Relaxed structures: NbWO4

In NbWO4, every Nb atom was replaced by V, Mo or Ta. Each began in the structure of NbWO4, and the atoms and the lattice relaxed within its symmetry.

VWO4 (Cmmm), held on the lattice of NbWO4, spin-polarized, relaxed in PBEsol (VASP):
{"group": "Cmmm", "cell": {"a": 6.982, "b": 7.043, "c": 2.765}, "sites": [["O", "4h", 0.2114, 0, 0.5], ["O", "4i", 0, 0.2893, 0], ["V", "2a", 0, 0, 0], ["W", "2c", 0, 0.5, 0.5]]}
